Relaxed structures: MgCd2ZnS4

Biaxial strain was applied to MgCd2ZnS4 in the (001) plane. Positive strain is tensile. Indices refer to the conventional cell of the ordered crystal (Pm). On the hexagonal axes of the simpler crystal in which Mg and Zn aren't told apart, (001) is of the type {10-10}. The atoms and the rest of the lattice relaxed, so that the only stress is the imposed one.

MgCd2ZnS4 (Pm), relaxed in LDA (SIESTA):
{"group": "Pm", "cell": {"a": 6.47, "b": 3.957, "c": 6.879, "beta": 90.03}, "sites": [["Cd", "1a", 0.5022, 0, 0.3284], ["Cd", "1b", 0.5063, 0.5, 0.838], ["Mg", "1b", 0.9962, 0.5, 0.5001], ["S", "1a", 0.3539, 0, 0.9981], ["S", "1a", 0.8861, 0, 0.32], ["S", "1b", 0.3707, 0.5, 0.5026], ["S", "1b", 0.8908, 0.5, 0.8462], ["Zn", "1a", 0.9977, 0, 0]]}

MgCd2ZnS4 (Pm), -1.2% biaxial strain in the (001) plane, relaxed in PBEsol (our DFT code):
{"group": "Pm", "cell": {"a": 6.464, "b": 3.95, "c": 7.045, "beta": 90.03}, "sites": [["Cd", "1a", 0.5013, 0, 0.3287], ["Cd", "1b", 0.5045, 0.5, 0.8376], ["Mg", "1b", 0.9951, 0.5, 0.4994], ["S", "1a", 0.3549, 0, 0.0027], ["S", "1a", 0.8885, 0, 0.3176], ["S", "1b", 0.3706, 0.5, 0.5063], ["S", "1b", 0.8923, 0.5, 0.841], ["Zn", "1a", 0.9967, 0, 0.9999]]}

MgCd2ZnS4 (Pm), -1.2% biaxial strain in the (001) plane, relaxed in LDA (SIESTA):
{"group": "Pm", "cell": {"a": 6.393, "b": 3.91, "c": 6.976, "beta": 90.05}, "sites": [["Cd", "1a", 0.5007, 0, 0.3293], ["Cd", "1b", 0.5054, 0.5, 0.8384], ["Mg", "1b", 0.9938, 0.5, 0.499], ["S", "1a", 0.3555, 0, 0.0029], ["S", "1a", 0.8877, 0, 0.3154], ["S", "1b", 0.3712, 0.5, 0.5074], ["S", "1b", 0.893, 0.5, 0.842], ["Zn", "1a", 0.9967, 0, 0.9988]]}

MgCd2ZnS4 (Pm), +1.2% biaxial strain in the (001) plane, relaxed in PBEsol (our DFT code):
{"group": "Pm", "cell": {"a": 6.621, "b": 4.046, "c": 6.867, "beta": 90.07}, "sites": [["Cd", "1a", 0.504, 0, 0.3287], ["Cd", "1b", 0.5064, 0.5, 0.8384], ["Mg", "1b", 0.9992, 0.5, 0.4998], ["S", "1a", 0.352, 0, 0.9949], ["S", "1a", 0.8855, 0, 0.3249], ["S", "1b", 0.3694, 0.5, 0.4984], ["S", "1b", 0.8888, 0.5, 0.847], ["Zn", "1a", 0.9987, 0, 0.0012]]}

MgCd2ZnS4 (Pm), +1.2% biaxial strain in the (001) plane, relaxed in LDA (SIESTA):
{"group": "Pm", "cell": {"a": 6.548, "b": 4.005, "c": 6.783, "beta": 90.03}, "sites": [["Cd", "1a", 0.5037, 0, 0.3275], ["Cd", "1b", 0.5071, 0.5, 0.8379], ["Mg", "1b", 0.9986, 0.5, 0.501], ["S", "1a", 0.3522, 0, 0.9933], ["S", "1a", 0.8846, 0, 0.3245], ["S", "1b", 0.3703, 0.5, 0.4977], ["S", "1b", 0.8887, 0.5, 0.8502], ["Zn", "1a", 0.9987, 0, 0.0011]]}

MgCd2ZnS4 (Pm), +2.4% biaxial strain in the (001) plane, relaxed in PBEsol (our DFT code):
{"group": "Pm", "cell": {"a": 6.699, "b": 4.094, "c": 6.781, "beta": 90.06}, "sites": [["Cd", "1a", 0.5052, 0, 0.3287], ["Cd", "1b", 0.5071, 0.5, 0.8388], ["Mg", "1b", 0.001, 0.5, 0.4998], ["S", "1a", 0.3508, 0, 0.9911], ["S", "1a", 0.8842, 0, 0.3285], ["S", "1b", 0.3689, 0.5, 0.4946], ["S", "1b", 0.8872, 0.5, 0.8499], ["Zn", "1a", 0.9996, 0, 0.0019]]}

MgCd2ZnS4 (Pm), +2.4% biaxial strain in the (001) plane, relaxed in r2SCAN+D4 (our DFT code):
{"group": "Pm", "cell": {"a": 6.735, "b": 4.105, "c": 6.789, "beta": 90.05}, "sites": [["Cd", "1a", 0.506, 0, 0.3292], ["Cd", "1b", 0.5074, 0.5, 0.8385], ["Mg", "1b", 0.0017, 0.5, 0.4998], ["S", "1a", 0.3498, 0, 0.991], ["S", "1a", 0.8853, 0, 0.3303], ["S", "1b", 0.3663, 0.5, 0.494], ["S", "1b", 0.8877, 0.5, 0.8485], ["Zn", "1a", 0.9998, 0, 0.0021]]}

MgCd2ZnS4 (Pm), +2.4% biaxial strain in the (001) plane, relaxed in LDA (SIESTA):
{"group": "Pm", "cell": {"a": 6.625, "b": 4.052, "c": 6.688, "beta": 90.02}, "sites": [["Cd", "1a", 0.5051, 0, 0.3268], ["Cd", "1b", 0.5079, 0.5, 0.8379], ["Mg", "1b", 0.0009, 0.5, 0.5017], ["S", "1a", 0.3505, 0, 0.9885], ["S", "1a", 0.8831, 0, 0.3292], ["S", "1b", 0.37, 0.5, 0.4929], ["S", "1b", 0.8868, 0.5, 0.8542], ["Zn", "1a", 0.9995, 0, 0.0022]]}

MgCd2ZnS4 (Pm), +2.4% biaxial strain in the (001) plane, other dimensions held, relaxed in PBEsol (our DFT code):
{"group": "Pm", "cell": {"a": 6.699, "b": 4.094, "c": 6.955, "beta": 90.06}, "sites": [["Cd", "1a", 0.5034, 0, 0.3287], ["Cd", "1b", 0.5051, 0.5, 0.8383], ["Mg", "1b", 0.9999, 0.5, 0.4994], ["S", "1a", 0.3526, 0, 0.9955], ["S", "1a", 0.8851, 0, 0.3244], ["S", "1b", 0.3705, 0.5, 0.4985], ["S", "1b", 0.8882, 0.5, 0.8468], ["Zn", "1a", 0.9991, 0, 0.0017]]}

MgCd2ZnS4 (Pm), +2.4% biaxial strain in the (001) plane, other dimensions held, relaxed in LDA (SIESTA):
{"group": "Pm", "cell": {"a": 6.625, "b": 4.052, "c": 6.879, "beta": 90.04}, "sites": [["Cd", "1a", 0.503, 0, 0.3276], ["Cd", "1b", 0.5058, 0.5, 0.8382], ["Mg", "1b", 0.9995, 0.5, 0.5003], ["S", "1a", 0.3526, 0, 0.9943], ["S", "1a", 0.8841, 0, 0.3232], ["S", "1b", 0.3721, 0.5, 0.4983], ["S", "1b", 0.8881, 0.5, 0.85], ["Zn", "1a", 0.9989, 0, 0.0013]]}
